Relaxed structures from a DFT study of interstitial C in CaF2 (Fm-3m)

They can include metastable forms and reference structures, such as a clean host or a free molecule. Learned potentials proposed many of the starting structures, and made any amorphous part.

A periodic cell (CCa39F78, charge +2), relaxed in r2SCAN:
118
Lattice="-8.1575 5.4383 8.1575 -8.1575 -8.1575 5.4383 8.1575 5.4383 8.1575" pbc="T T T"
F -1.454 -1.484 1.411
Ca -2.811 -0.049 2.771
F -3.829 -3.914 3.903
F 1.322 1.367 4.011
F -4.118 -1.361 4.119
F -1.321 -1.332 4.08
F -4.114 1.352 4.103
F -1.444 1.316 4.191
F -6.771 -6.388 4.734
Ca -4.856 -5.222 5.223
Ca -2.611 -2.605 5.448
Ca -5.452 0 5.439
Ca 2.717 2.727 5.398
Ca 0.026 -0.008 5.479
Ca -2.766 2.704 5.501
C -7.549 -5.867 5.859
F -6.76 -4.752 6.402
F 1.356 4.088 6.694
F -7.039 -6.854 6.825
F -4.066 -3.943 6.801
F -6.765 -1.565 6.778
F -4.04 -1.294 6.82
F -1.315 -1.325 6.833
F -6.797 1.376 6.795
F -4.114 1.38 6.83
F -1.354 1.38 6.824
F 1.374 1.37 6.764
F -4.102 4.087 6.815
F -1.363 4.099 6.801
F 4.058 4.076 6.769
F -6.843 4.255 6.8
Ca -8.122 -0.006 8.129
Ca 0.009 2.752 8.122
Ca -2.697 5.423 8.148
Ca -2.7 0.052 8.172
Ca -5.454 2.746 8.179
Ca -5.33 -2.598 8.251
Ca -8.403 -5.47 8.386
F -6.835 -4.052 9.294
F -4.075 -4.057 9.505
F -9.459 -1.376 9.459
F -6.748 -1.318 9.521
F -1.33 -1.321 9.515
F -9.471 1.338 9.471
F -6.783 1.389 9.519
F -4.079 1.404 9.525
F -1.358 1.411 9.522
F 1.35 1.372 9.477
F -6.841 4.141 9.539
F -4.093 4.121 9.523
F -1.367 4.099 9.5
F 1.35 4.104 9.461
F 4.064 4.082 9.476
F -9.578 -4.057 9.606
F -4.025 -1.308 9.558
Ca -10.767 0 10.76
Ca -0.044 0.092 10.819
Ca 2.725 2.784 10.794
Ca -0.005 5.468 10.838
Ca -8.14 -2.684 10.869
Ca -2.706 -2.713 10.874
Ca -5.406 0.04 10.914
Ca -8.134 2.695 10.913
Ca -2.726 2.738 10.869
Ca -5.388 5.384 10.946
F -12.223 -1.367 12.111
F -1.241 -1.444 12.209
F -9.524 -1.345 12.214
F -6.785 -1.342 12.224
F -4.009 -1.349 12.247
F -9.451 1.358 12.246
F -1.325 1.361 12.235
F 1.514 1.414 12.186
F -4.065 4.073 12.246
F -1.367 4.097 12.199
F 1.34 4.106 12.198
F -4.086 6.806 12.2
F -1.364 6.814 12.218
F 1.346 6.799 12.233
F -6.751 1.371 12.256
F -4.019 1.359 12.263
F -6.768 4.082 12.283
Ca -0.04 2.78 13.493
Ca -5.435 -2.699 13.558
Ca -8.139 0.013 13.6
Ca -2.646 -0.029 13.621
Ca -5.404 2.698 13.631
Ca -2.712 5.447 13.586
Ca -0.002 8.143 13.569
F -6.816 -1.354 14.936
F -12.329 -1.294 14.902
F -9.575 -1.331 14.935
F -4.056 4.081 14.949
F -1.326 4.085 14.906
F -4.103 6.784 14.907
F -1.353 6.773 14.94
F -1.43 9.423 14.934
F -4.099 -1.371 14.95
F -4.009 1.335 14.951
F -9.523 1.383 14.965
F -6.785 1.368 14.973
F -1.242 1.394 15.025
F -6.778 4.073 15.042
F -1.472 -1.489 15.083
Ca -10.854 0.019 16.34
Ca -5.434 -0.027 16.287
Ca -8.141 2.72 16.35
Ca -2.702 2.731 16.284
Ca -5.429 5.436 16.315
Ca -2.78 8.091 16.285
Ca -0.254 10.633 16.358
F -4.055 1.319 17.643
F -4.042 4.058 17.631
F -4.087 6.766 17.64
F -6.777 1.347 17.671
F -9.508 1.376 17.684
F -6.765 4.089 17.921
Ca -5.338 2.62 18.933

A periodic cell (CCa39F78, charge +4), relaxed in r2SCAN:
118
Lattice="-8.1575 5.4383 8.1575 -8.1575 -8.1575 5.4383 8.1575 5.4383 8.1575" pbc="T T T"
F -1.351 -1.293 1.357
Ca -2.69 0.014 2.702
F -4.104 -4.196 4.035
F -1.358 -1.344 4.058
F -4.069 -1.24 4.096
F -1.318 1.332 4.065
F 1.364 1.386 4.065
F -4.092 1.63 4.118
Ca -2.725 -2.676 5.428
Ca 0.046 -0.015 5.375
Ca 2.723 2.751 5.39
Ca -5.424 0.079 5.465
Ca -2.502 2.523 5.491
Ca -5.446 -5.353 5.694
F -4.719 3.558 6.176
F -6.808 -3.979 6.832
F -4.062 -3.996 6.827
F -4.084 -1.299 6.789
F -1.378 -1.318 6.762
F -6.767 -1.216 6.801
F -1.265 1.301 6.831
F 1.365 1.394 6.76
F -6.769 1.646 6.803
F -1.567 4.079 6.824
F 1.307 4.065 6.785
F 4.144 4.062 6.778
F -6.814 -6.755 6.871
F -4.005 1.398 6.9
Ca 2.724 5.383 8.089
Ca -8.18 -5.363 8.183
Ca -5.426 -2.639 8.197
Ca -8.127 0.024 8.17
Ca -2.714 -0.027 8.186
Ca 0.009 2.71 8.173
Ca -5.399 2.518 8.404
F -6.787 4.097 9.262
F -4.057 4.094 9.295
F -9.763 -4.07 9.535
F -6.846 -4.042 9.524
F -4.026 -4.05 9.519
F -9.427 -1.351 9.512
F -1.363 -1.36 9.518
F -6.781 -1.341 9.539
F -9.478 1.425 9.493
F -1.389 1.411 9.507
F 1.358 4.025 9.508
F -1.357 4.108 9.511
F 4.105 4.109 9.506
F -4.052 -1.354 9.552
F 1.394 1.172 9.557
F -6.804 1.324 9.613
F -4.048 1.307 9.652
Ca -5.432 5.468 10.849
Ca -8.161 -2.715 10.892
Ca -2.703 -2.718 10.893
Ca -10.609 0.061 10.868
Ca -0.26 0.062 10.908
Ca -8.149 2.772 10.873
Ca -2.712 2.752 10.896
Ca 2.747 2.907 10.895
Ca -0.022 5.414 10.852
Ca -5.431 -0.053 10.969
F -6.768 4.087 12.146
F -4.1 4.082 12.138
F -12.23 -1.398 12.243
F -6.815 -1.373 12.25
F -9.481 1.418 12.248
F 1.459 1.436 12.158
F -1.351 4.084 12.222
F -4.092 6.82 12.21
F -1.427 6.759 12.198
F 1.3 6.841 12.191
F -4.074 -1.373 12.264
F -9.477 -1.332 12.258
F -1.441 -1.343 12.269
F -6.79 1.373 12.31
F -1.376 1.413 12.277
F 1.383 4.176 12.255
F 1.2 -1.002 12.393
F -4.075 1.37 12.352
Ca -2.751 5.424 13.53
Ca -8.146 0.036 13.622
Ca -5.441 2.71 13.581
Ca 0.036 2.783 13.585
Ca -0.208 7.959 13.583
Ca -10.784 -2.578 13.685
Ca -0.081 -2.554 13.684
Ca -2.733 0.049 13.65
F -4.069 4.054 14.845
F -6.815 -1.447 14.881
F -4.065 -1.413 14.921
F -9.523 1.419 14.937
F -6.799 4.071 14.878
F -1.312 4.147 14.919
F -4.05 6.83 14.913
F -12.211 -1.313 14.982
F -9.482 -1.287 14.991
F -1.381 -1.269 15.002
F -1.343 1.439 14.959
F -1.407 6.761 14.977
F -1.11 9.529 14.955
F -6.803 1.341 15.169
F -4.077 1.349 15.238
Ca -5.42 5.477 16.047
Ca -5.468 -0.221 16.113
Ca -8.225 2.835 16.226
Ca -2.619 2.875 16.224
Ca -10.857 0.061 16.319
Ca -2.713 8.177 16.332
F -3.891 4.426 17.494
F -9.299 1.357 17.665
F -6.758 3.98 17.654
F -4.164 6.85 17.756
F -6.253 0.98 18.195
F -4.635 2.391 18.299
C -5.457 1.68 19.025
Ca -5.431 5.133 19.02
F -6.222 2.365 19.834

A periodic cell (CCa39F78, atomic moments summing to 1.2 μB), relaxed in r2SCAN:
118
Lattice="-8.1575 5.4383 8.1575 -8.1575 -8.1575 5.4383 8.1575 5.4383 8.1575" pbc="T T T"
F -1.337 -1.304 1.34
Ca -2.726 0.007 2.715
F -4.071 -4.085 4.091
F -4.092 -1.357 4.081
F -1.373 -1.361 4.065
F -4.081 1.344 4.083
F -1.374 1.367 4.072
F 1.34 1.374 4.068
Ca -8.133 -8.113 5.439
Ca -5.436 -5.425 5.443
Ca -2.727 -2.716 5.439
Ca -5.446 0.008 5.449
Ca -0.036 0.006 5.413
Ca -2.725 2.716 5.447
Ca 2.7 2.743 5.407
F -6.796 -6.771 6.801
F -6.806 -4.061 6.792
F -4.088 -4.066 6.802
F -4.091 -1.352 6.796
F -1.385 -1.355 6.795
F -6.818 -1.34 6.812
F 1.313 1.342 6.774
F -6.8 1.371 6.807
F -4.089 1.361 6.805
F -1.372 1.36 6.797
F -6.8 4.077 6.818
F -4.073 4.074 6.816
F -1.359 4.069 6.809
F 1.37 4.072 6.805
F 4.095 4.137 6.777
Ca -8.168 -5.418 8.156
Ca -5.45 -2.701 8.153
Ca -8.175 0.032 8.188
Ca -2.726 0.016 8.157
Ca -5.433 2.725 8.169
Ca -0.002 2.719 8.16
Ca -2.718 5.415 8.194
F -9.525 -4.074 9.529
F -6.809 -4.059 9.504
F -4.086 -4.055 9.509
F -6.8 -1.347 9.528
F -4.089 -1.339 9.509
F -1.372 -1.342 9.509
F -6.753 1.373 9.529
F -4.065 1.371 9.525
F -1.361 1.369 9.523
F 1.348 1.356 9.505
F -6.79 4.101 9.517
F -4.077 4.08 9.539
F -1.353 4.075 9.536
F 1.353 4.083 9.529
F 4.086 4.1 9.506
F -9.502 -1.374 9.575
F -9.395 1.432 9.597
Ca -8.136 -2.737 10.889
Ca -2.724 -2.674 10.855
Ca -5.433 0.008 10.881
Ca -0.002 0.016 10.879
Ca -8.129 2.746 10.896
Ca -2.717 2.726 10.894
Ca 2.693 2.749 10.902
Ca -0.008 5.446 10.893
Ca -5.441 5.453 10.877
Ca -10.777 -0.089 11.015
F -6.785 -1.356 12.247
F -4.073 -1.334 12.241
F -1.357 -1.327 12.239
F -6.791 1.36 12.247
F -4.076 1.369 12.245
F -1.357 1.38 12.248
F 1.353 1.382 12.246
F -6.789 4.1 12.243
F -4.081 4.091 12.244
F -4.089 6.811 12.196
F -1.367 6.811 12.247
F 1.357 6.801 12.246
F -12.215 -1.378 12.284
F -9.465 -1.407 12.304
F -9.491 1.345 12.289
F -1.373 4.099 12.26
F 1.345 4.088 12.25
Ca -5.435 -2.711 13.601
Ca -8.132 -0.001 13.634
Ca -2.718 0.018 13.604
Ca -5.439 2.706 13.585
Ca -0.021 2.744 13.62
Ca -2.745 5.468 13.617
Ca 0.016 8.169 13.583
F -4.144 6.885 14.834
F -6.866 4.035 14.911
F -4.129 4.069 14.945
F -1.345 6.856 14.946
F -1.315 9.593 14.909
F -12.237 -1.355 14.952
F -9.518 -1.357 14.982
F -6.794 -1.366 14.971
F -4.077 -1.35 14.958
F -1.357 -1.332 14.956
F -9.526 1.357 14.963
F -6.793 1.353 14.973
F -4.081 1.368 14.967
F -1.372 1.388 14.973
F -1.386 4.113 14.988
Ca -5.573 5.347 16.226
Ca -2.631 8.297 16.219
Ca -10.889 0.008 16.316
Ca -5.432 -0.005 16.325
Ca -8.193 2.703 16.316
Ca -2.743 2.738 16.346
F -3.167 5.887 16.756
C -3.976 6.701 17.582
F -4.085 1.313 17.691
F -9.534 1.365 17.674
F -6.803 1.359 17.673
F -4.149 3.957 17.744
F -6.848 4.06 17.661
Ca -5.453 2.696 19.059
F -6.786 4.099 20.387

A periodic cell (CCa39F78, charge -2, atomic moments summing to 1.1 μB), relaxed in r2SCAN:
118
Lattice="-8.1575 5.4383 8.1575 -8.1575 -8.1575 5.4383 8.1575 5.4383 8.1575" pbc="T T T"
F -1.408 -1.401 1.352
Ca -2.72 0.008 2.707
F -4.054 -4.059 4.036
F -1.364 -1.36 4.067
F -4.09 -1.346 4.085
F -4.095 1.359 4.079
F -1.395 1.352 4.099
F 1.31 1.312 4.293
Ca 2.735 2.731 5.315
Ca -2.704 -2.699 5.41
Ca -2.724 2.709 5.43
Ca -5.42 -5.476 5.542
Ca -5.446 -0.011 5.458
Ca -0.017 -0.02 5.45
C -6.879 -6.934 6.727
F -6.872 -3.969 6.74
F -3.981 -3.977 6.709
F -1.371 -1.366 6.809
F -6.8 -1.344 6.803
F -4.085 -1.346 6.8
F -6.805 1.357 6.798
F -4.087 1.358 6.797
F -1.377 1.351 6.809
F -6.805 4.046 6.753
F -4.075 4.066 6.778
F -1.358 4.058 6.805
F 1.354 4.072 6.825
F 4.069 4.08 6.832
F 1.352 1.349 6.868
Ca -2.716 5.414 8.148
Ca -8.062 -5.482 8.184
F -5.363 -5.392 8.238
Ca -5.44 -2.885 8.166
Ca -8.142 -0.023 8.167
Ca -2.745 -0.011 8.161
Ca -5.448 2.735 8.16
Ca 0.009 2.708 8.157
Ca 2.704 5.419 8.161
F -9.568 -4.065 9.545
F -9.53 -1.359 9.525
F -6.8 -1.377 9.52
F -1.36 -1.352 9.509
F -4.084 -1.342 9.521
F -9.524 1.343 9.515
F -6.802 1.301 9.52
F -4.089 1.358 9.512
F -1.376 1.361 9.508
F 1.36 1.361 9.532
F -6.817 3.922 9.495
F -4.072 4.062 9.517
F -1.352 4.067 9.52
F 1.347 4.073 9.536
F 4.057 4.067 9.531
F -6.895 -3.993 9.629
F -3.966 -3.964 9.639
Ca -8.187 -2.706 10.903
Ca -2.694 -2.681 10.911
Ca -10.893 -0.001 10.88
Ca -5.451 -0.023 10.865
Ca 0.002 0.01 10.872
Ca -8.15 2.728 10.866
Ca -2.743 2.727 10.869
Ca 2.711 2.709 10.895
Ca -0.012 5.448 10.878
Ca -5.444 5.581 10.88
F -12.229 -1.367 12.21
F -9.528 -1.353 12.244
F -4.099 -1.363 12.247
F -1.379 -1.333 12.229
F -6.803 1.342 12.234
F -4.096 1.346 12.223
F -9.509 1.355 12.23
F -1.382 1.371 12.221
F 1.356 1.371 12.226
F -6.798 4.056 12.238
F -1.361 4.079 12.232
F 1.354 4.088 12.24
F -1.339 6.794 12.242
F 1.363 6.794 12.241
F -6.812 -1.363 12.251
F -4.062 4.044 12.255
F -3.964 6.708 12.355
Ca -8.172 -0.001 13.611
Ca -2.734 0.008 13.604
Ca -5.446 2.722 13.571
Ca -0.016 2.711 13.586
Ca -2.695 5.405 13.627
Ca -0.013 8.147 13.58
F -12.035 -1.404 14.906
F -1.554 -1.36 14.928
F -6.8 1.354 14.949
F -6.803 4.059 14.931
F -1.396 9.472 14.922
F -9.465 -1.365 14.961
F -6.808 -1.363 14.96
F -4.159 -1.363 14.96
F -9.505 1.358 14.95
F -4.102 1.36 14.952
F -1.394 1.364 14.958
F -4.081 4.061 14.964
F -1.353 4.062 14.974
F -4.079 6.786 14.975
F -1.352 6.778 14.97
Ca -11.011 0.015 16.335
Ca -5.452 -0.004 16.313
Ca -8.17 2.705 16.308
Ca -2.72 2.696 16.321
Ca -5.444 5.437 16.301
Ca -2.745 8.141 16.311
Ca -0.031 10.833 16.286
F -6.805 4.078 17.592
F -4.1 1.349 17.666
F -9.498 1.365 17.669
F -6.805 1.354 17.656
F -4.08 4.074 17.662
F -4.091 6.79 17.672
Ca -5.452 2.727 19.034
F -6.832 4.077 20.197

A periodic cell (CCa39F78, charge -3, atomic moments summing to 0.6 μB), relaxed in r2SCAN:
118
Lattice="-8.1575 5.4383 8.1575 -8.1575 -8.1575 5.4383 8.1575 5.4383 8.1575" pbc="T T T"
F -1.424 -1.413 1.369
Ca -2.722 -0.001 2.717
F -4.053 -4.047 4.022
F -1.378 -1.378 4.078
F -4.102 -1.344 4.091
F -1.405 1.337 4.115
F -4.106 1.362 4.078
F 1.323 1.31 4.304
Ca 2.735 2.729 5.292
Ca -2.717 -2.708 5.411
Ca -0.018 -0.017 5.43
Ca -2.71 2.706 5.417
Ca -5.451 -0.005 5.459
Ca -5.511 -5.506 5.57
C -6.902 -6.903 6.695
F -3.972 -3.965 6.72
F -6.785 4.037 6.734
F -6.844 -3.857 6.768
F -1.373 -1.367 6.807
F -6.805 -1.291 6.798
F -4.085 -1.336 6.803
F -1.375 1.349 6.816
F -6.808 1.37 6.793
F -4.079 1.353 6.789
F -4.059 4.053 6.761
F -1.356 4.054 6.81
F 1.351 4.069 6.831
F 4.069 4.08 6.841
F 1.347 1.347 6.873
Ca -8.038 -5.513 8.089
Ca -5.444 2.733 8.149
Ca -2.732 5.42 8.146
Ca -5.425 -2.882 8.184
Ca -8.146 -0.022 8.165
Ca -2.741 -0.012 8.16
Ca 0.008 2.706 8.156
Ca 2.699 5.414 8.16
Ca -8.127 5.457 8.186
F -5.337 -5.346 8.265
F -9.584 -4.051 9.547
F -9.533 -1.355 9.523
F -6.802 -1.391 9.522
F -4.074 -1.337 9.53
F -1.357 -1.349 9.505
F -9.533 1.335 9.514
F -6.804 1.25 9.518
F -4.088 1.347 9.509
F -1.377 1.362 9.506
F 1.359 1.363 9.529
F -6.814 3.808 9.497
F -4.053 4.042 9.498
F -1.347 4.068 9.521
F 1.342 4.074 9.538
F 4.047 4.064 9.532
F -6.892 -3.992 9.639
F -3.947 -3.949 9.663
Ca -5.509 5.568 10.809
Ca -8.194 -2.719 10.895
Ca -2.674 -2.681 10.93
Ca -10.906 -0.005 10.885
Ca -5.453 -0.032 10.865
Ca 0.003 0.012 10.887
Ca -8.161 2.718 10.867
Ca -2.749 2.729 10.866
Ca 2.708 2.707 10.898
Ca -0.018 5.455 10.88
F -12.212 -1.377 12.195
F -9.523 -1.356 12.241
F -6.814 -1.373 12.249
F -4.104 -1.369 12.249
F -1.39 -1.317 12.219
F -9.516 1.341 12.235
F -6.809 1.324 12.234
F -4.104 1.333 12.216
F -1.395 1.388 12.209
F 1.337 1.401 12.21
F -1.358 4.09 12.226
F 1.353 4.103 12.234
F -1.337 6.802 12.244
F 1.36 6.803 12.24
F -6.815 4.029 12.25
F -4.047 4.017 12.269
F -3.964 6.707 12.352
Ca -8.177 -0.008 13.607
Ca -2.722 0.009 13.603
Ca -5.448 2.719 13.562
Ca -0.018 2.715 13.586
Ca -2.703 5.408 13.618
Ca -0.016 8.163 13.589
F -12.016 -1.394 14.914
F -9.5 1.357 14.947
F -6.804 1.351 14.943
F -4.11 1.359 14.947
F -1.411 1.394 14.94
F -6.803 4.058 14.919
F -1.392 9.474 14.93
F -9.459 -1.367 14.958
F -6.819 -1.364 14.959
F -4.195 -1.369 14.955
F -1.633 -1.354 14.963
F -4.087 4.061 14.964
F -1.36 4.072 14.973
F -4.078 6.787 14.975
F -1.354 6.779 14.969
Ca -11.032 0.018 16.337
Ca -5.456 -0.005 16.305
Ca -8.171 2.709 16.302
Ca -2.72 2.695 16.316
Ca -5.448 5.44 16.295
Ca -2.736 8.151 16.31
F -6.804 1.354 17.643
F -6.806 4.078 17.556
F -4.104 1.343 17.652
F -9.491 1.373 17.668
F -4.08 4.075 17.652
F -4.094 6.791 17.665
Ca -5.442 2.721 19.032
F -6.803 4.078 20.119

A periodic cell (CCa39F78, charge -1, atomic moments summing to 0.6 μB), relaxed in r2SCAN:
118
Lattice="-8.1575 5.4383 8.1575 -8.1575 -8.1575 5.4383 8.1575 5.4383 8.1575" pbc="T T T"
F -1.365 -1.363 1.363
Ca -2.716 0.005 2.711
F -4.041 -4.048 4.025
F -1.369 -1.37 4.084
F -4.085 -1.344 4.081
F -1.403 1.348 4.111
F -4.093 1.364 4.075
F 1.321 1.311 4.316
Ca -5.403 -5.426 5.397
Ca -2.722 -2.722 5.43
Ca -5.449 0.01 5.438
Ca -2.734 2.71 5.446
Ca 2.706 2.703 5.429
Ca -8.127 -8.122 5.465
Ca -0.019 -0.023 5.467
F -6.868 -3.904 6.743
C -6.773 -6.786 6.843
F -4.048 -4.046 6.767
F -4.091 -1.354 6.79
F -1.38 -1.378 6.812
F -6.806 -1.286 6.792
F -1.377 1.347 6.815
F -6.805 1.388 6.795
F -4.087 1.352 6.801
F -6.795 4.086 6.79
F -4.073 4.068 6.789
F -1.347 4.056 6.799
F 1.359 4.07 6.811
F 4.075 4.073 6.8
F 1.351 1.349 6.893
F -5.872 -5.872 7.709
Ca -5.465 -2.757 8.132
Ca -2.701 5.415 8.144
Ca -8.195 -5.445 8.217
Ca -8.157 0.003 8.153
Ca -2.736 -0.016 8.162
Ca -5.444 2.723 8.155
Ca 0.003 2.705 8.171
Ca 2.716 5.431 8.158
F -9.563 -4.06 9.548
F -4.085 -4.088 9.516
F -9.517 -1.357 9.511
F -6.804 -1.372 9.508
F -4.09 -1.379 9.51
F -1.369 -1.368 9.514
F -6.799 1.317 9.518
F -4.086 1.337 9.515
F -1.372 1.347 9.515
F -9.519 1.36 9.51
F 1.361 1.358 9.541
F -6.785 3.971 9.514
F -4.065 4.036 9.524
F -1.349 4.063 9.52
F 1.359 4.078 9.52
F 4.077 4.078 9.514
F -6.828 -4.057 9.554
Ca -8.158 -2.724 10.877
Ca -2.723 -2.726 10.877
Ca -10.871 -0.002 10.865
Ca -5.446 -0.023 10.869
Ca -0.002 -0.002 10.873
Ca -8.156 2.721 10.871
Ca -2.723 2.708 10.872
Ca 2.717 2.724 10.876
Ca -5.432 5.399 10.93
Ca 0.002 5.443 10.874
F -12.21 -1.367 12.195
F -9.506 -1.367 12.224
F -6.799 -1.374 12.236
F -4.087 -1.372 12.232
F -1.373 -1.354 12.229
F -6.796 1.337 12.231
F -4.091 1.341 12.229
F -9.506 1.351 12.233
F -1.373 1.365 12.229
F 1.357 1.385 12.212
F -1.371 4.091 12.224
F 1.358 4.095 12.228
F -1.352 6.802 12.236
F 1.351 6.807 12.238
F -6.804 4.033 12.256
F -4.063 4.033 12.265
F -4.05 6.767 12.27
Ca -8.155 -0.009 13.592
Ca -2.726 -0.003 13.595
Ca -5.447 2.701 13.6
Ca -0.02 2.735 13.579
Ca -2.72 5.439 13.6
Ca -0.005 8.172 13.601
F -12.042 -1.426 14.906
F -9.443 -1.371 14.949
F -1.477 -1.338 14.949
F -9.513 1.346 14.947
F -6.806 4.059 14.944
F -6.786 -1.364 14.952
F -4.122 -1.361 14.956
F -6.807 1.347 14.955
F -4.097 1.356 14.955
F -1.4 1.374 14.962
F -4.087 4.073 14.957
F -1.369 4.089 14.953
F -4.077 6.795 14.963
F -1.363 6.804 14.955
F -1.363 9.521 14.951
Ca -10.906 -0.025 16.292
Ca -5.449 -0.005 16.314
Ca -8.168 2.709 16.31
Ca -2.727 2.717 16.312
Ca -5.443 5.434 16.316
Ca -2.713 8.167 16.314
F -6.807 4.075 17.611
F -9.53 1.355 17.666
F -6.809 1.359 17.666
F -4.095 1.355 17.67
F -4.077 4.078 17.661
F -4.078 6.801 17.661
Ca -5.445 2.724 19.027
F -6.8 4.089 20.235

A periodic cell (CCa39F78, charge +1, atomic moments summing to 0.7 μB), relaxed in r2SCAN:
118
Lattice="-8.1575 5.4383 8.1575 -8.1575 -8.1575 5.4383 8.1575 5.4383 8.1575" pbc="T T T"
F -1.456 -1.487 1.389
Ca -2.756 -0.016 2.745
F 1.36 1.358 3.91
F -3.959 -3.979 4.022
F -4.083 -1.348 4.081
F -1.326 -1.335 4.061
F -4.084 1.359 4.079
F -1.361 1.38 4.096
C -7.523 -6.066 5.429
Ca -5.175 -5.182 5.421
Ca -2.639 -2.651 5.436
Ca -5.448 0.003 5.432
Ca 0.016 0.006 5.42
Ca -2.728 2.715 5.443
Ca 2.708 2.71 5.407
F -6.827 -6.78 6.546
F 1.355 1.357 6.731
F -3.963 -3.98 6.823
F -6.793 -1.361 6.786
F -4.067 -1.326 6.785
F -1.325 -1.333 6.794
F -6.805 1.384 6.793
F -4.101 1.386 6.797
F -1.362 1.367 6.784
F -6.857 4.135 6.788
F -4.1 4.097 6.797
F -1.385 4.096 6.791
F 1.347 4.078 6.777
F 4.042 4.053 6.774
F -6.684 -4.062 6.855
Ca -8.152 -0.012 8.146
Ca -2.731 0.02 8.135
Ca -0.008 2.738 8.119
Ca -8.221 -5.374 8.208
Ca -5.424 -2.671 8.182
Ca -5.456 2.732 8.155
F -9.536 -4.063 9.527
F -6.821 -4.067 9.528
F -4.099 -4.097 9.49
F -9.515 -1.371 9.503
F -6.792 -1.34 9.522
F -4.073 -1.339 9.513
F -1.365 -1.345 9.477
F -9.517 1.325 9.504
F -6.799 1.387 9.513
F -4.089 1.38 9.507
F -1.379 1.382 9.487
F 1.331 1.358 9.452
F -6.853 4.141 9.525
F -4.095 4.094 9.51
F -1.379 4.085 9.498
F 1.343 4.079 9.493
F 4.065 4.074 9.482
Ca -2.761 -2.743 10.828
Ca -10.852 -0.006 10.844
Ca -0.064 0.057 10.797
Ca 2.726 2.755 10.817
Ca -8.162 -2.7 10.884
Ca -5.43 0.012 10.882
Ca -8.152 2.687 10.897
Ca -2.717 2.713 10.87
Ca -5.381 5.376 10.917
Ca -0.006 5.42 10.863
F 1.468 1.365 12.134
F -1.372 -1.479 12.15
F -9.545 -1.354 12.235
F -6.802 -1.353 12.232
F -4.071 -1.374 12.224
F -12.302 -1.308 12.221
F -4.049 1.34 12.24
F -1.341 1.336 12.205
F -9.486 1.357 12.241
F -6.779 1.355 12.242
F -4.061 4.046 12.241
F -1.345 4.044 12.23
F 1.364 4.064 12.22
F -4.07 6.772 12.231
F -1.362 6.777 12.225
F 1.354 6.782 12.22
F -6.771 4.067 12.253
Ca -10.893 -2.706 13.591
Ca -5.445 -2.721 13.574
Ca -8.152 -0.004 13.601
Ca -2.673 -0.045 13.583
Ca -5.421 2.685 13.611
Ca 0.038 2.67 13.579
Ca -2.7 5.403 13.595
Ca -0.005 8.119 13.562
F -9.547 -1.36 14.95
F -6.807 -1.371 14.947
F -4.071 -1.377 14.941
F -4.044 1.327 14.945
F -1.336 4.035 14.938
F -1.365 6.75 14.948
F -4.108 6.754 14.928
F -1.458 9.392 14.907
F -1.369 -1.475 15.019
F -12.305 -1.304 14.954
F -1.341 1.334 14.956
F -9.478 1.366 14.957
F -6.781 1.35 14.963
F -6.792 4.068 14.989
F -4.075 4.059 14.953
Ca -10.851 -0.002 16.329
Ca -5.431 -0.026 16.291
Ca -8.148 2.714 16.323
Ca -2.713 2.713 16.293
Ca -5.453 5.42 16.307
Ca -2.792 8.071 16.294
Ca -0.256 10.609 16.308
F -6.783 1.343 17.667
F -4.073 1.341 17.66
F -9.509 1.358 17.671
F -4.079 4.052 17.66
F -4.11 6.759 17.665
F -6.798 4.071 17.815
Ca -5.387 2.657 18.986
F -6.827 4.095 20.62
